Relaxed structures: Ag2Al7

In Ag2Al7, every Ag atom was replaced by Cu, Zn or Ru. Each began in the structure of Ag2Al7, and the atoms and the lattice relaxed within its symmetry.

Ag2Al7 (P-31m), relaxed in AM05 (VASP):
{"group": "P-31m", "cell": {"a": 5.002, "c": 6.729}, "sites": [["Ag", "2c", "1/3", "2/3", 0], ["Al", "1a", 0, 0, 0], ["Al", "6k", 0, 0.3345, 0.3355]]}

Ag2Al7 (P-31m), relaxed in MS-B86bl (VASP):
{"group": "P-31m", "cell": {"a": 5.046, "c": 6.751}, "sites": [["Ag", "2c", "1/3", "2/3", 0], ["Al", "1a", 0, 0, 0], ["Al", "6k", 0, 0.3344, 0.3352]]}

Cu2Al7 (P-31m), relaxed in PBEsol (our DFT code):
{"group": "P-31m", "cell": {"a": 4.888, "c": 6.481}, "sites": [["Al", "1a", 0, 0, 0], ["Al", "6k", 0, 0.3415, 0.3244], ["Cu", "2c", "1/3", "2/3", 0]]}

Cu2Al7 (P-31m), relaxed in AM05 (VASP):
{"group": "P-31m", "cell": {"a": 4.877, "c": 6.5}, "sites": [["Al", "1a", 0, 0, 0], ["Al", "6k", 0, 0.3408, 0.325], ["Cu", "2c", "1/3", "2/3", 0]]}

Cu2Al7 (P-31m), relaxed in MS-B86bl (VASP):
{"group": "P-31m", "cell": {"a": 4.919, "c": 6.509}, "sites": [["Al", "1a", 0, 0, 0], ["Al", "6k", 0, 0.3414, 0.3244], ["Cu", "2c", "1/3", "2/3", 0]]}

Zn2Al7 (P-31m), relaxed in r2SCAN (our DFT code):
{"group": "P-31m", "cell": {"a": 4.895, "c": 6.811}, "sites": [["Al", "1a", 0, 0, 0], ["Al", "6k", 0, 0.3352, 0.333], ["Zn", "2c", "1/3", "2/3", 0]]}

Zn2Al7 (P-31m), relaxed in PBEsol (our DFT code):
{"group": "P-31m", "cell": {"a": 4.914, "c": 6.813}, "sites": [["Al", "1a", 0, 0, 0], ["Al", "6k", 0, 0.3355, 0.3324], ["Zn", "2c", "1/3", "2/3", 0]]}

Zn2Al7 (P-31m), relaxed in AM05 (VASP):
{"group": "P-31m", "cell": {"a": 4.906, "c": 6.812}, "sites": [["Al", "1a", 0, 0, 0], ["Al", "6k", 0, 0.3354, 0.3326], ["Zn", "2c", "1/3", "2/3", 0]]}

Zn2Al7 (P-31m), relaxed in MS-B86bl (VASP):
{"group": "P-31m", "cell": {"a": 4.942, "c": 6.865}, "sites": [["Al", "1a", 0, 0, 0], ["Al", "6k", 0, 0.3353, 0.3326], ["Zn", "2c", "1/3", "2/3", 0]]}

Ru2Al7 (P-31m), relaxed in PBEsol (our DFT code):
{"group": "P-31m", "cell": {"a": 4.859, "c": 6.488}, "sites": [["Al", "1a", 0, 0, 0], ["Al", "6k", 0, 0.342, 0.3202], ["Ru", "2c", "1/3", "2/3", 0]]}

Ru2Al7 (P-31m), relaxed in AM05 (VASP):
{"group": "P-31m", "cell": {"a": 4.847, "c": 6.496}, "sites": [["Al", "1a", 0, 0, 0], ["Al", "6k", 0, 0.3415, 0.3206], ["Ru", "2c", "1/3", "2/3", 0]]}

Ru2Al7 (P-31m), relaxed in MS-B86bl (VASP):
{"group": "P-31m", "cell": {"a": 4.882, "c": 6.533}, "sites": [["Al", "1a", 0, 0, 0], ["Al", "6k", 0, 0.3419, 0.3199], ["Ru", "2c", "1/3", "2/3", 0]]}

Cu2Al7 (P-31m), held on the lattice of Ag2Al7, relaxed in r2SCAN (our DFT code):
{"group": "P-31m", "cell": {"a": 5.007, "c": 6.749}, "sites": [["Al", "1a", 0, 0, 0], ["Al", "6k", 0, 0.3412, 0.3245], ["Cu", "2c", "1/3", "2/3", 0]]}

Cu2Al7 (P-31m), held on the lattice of Ag2Al7, relaxed in PBEsol (our DFT code):
{"group": "P-31m", "cell": {"a": 5.014, "c": 6.725}, "sites": [["Al", "1a", 0, 0, 0], ["Al", "6k", 0, 0.3423, 0.3232], ["Cu", "2c", "1/3", "2/3", 0]]}

Cu2Al7 (P-31m), held on the lattice of Ag2Al7, relaxed in AM05 (VASP):
{"group": "P-31m", "cell": {"a": 5.001, "c": 6.73}, "sites": [["Al", "1a", 0, 0, 0], ["Al", "6k", 0, 0.3414, 0.3243], ["Cu", "2c", "1/3", "2/3", 0]]}

Cu2Al7 (P-31m), held on the lattice of Ag2Al7, relaxed in MS-B86bl (VASP):
{"group": "P-31m", "cell": {"a": 5.045, "c": 6.751}, "sites": [["Al", "1a", 0, 0, 0], ["Al", "6k", 0, 0.3421, 0.3233], ["Cu", "2c", "1/3", "2/3", 0]]}
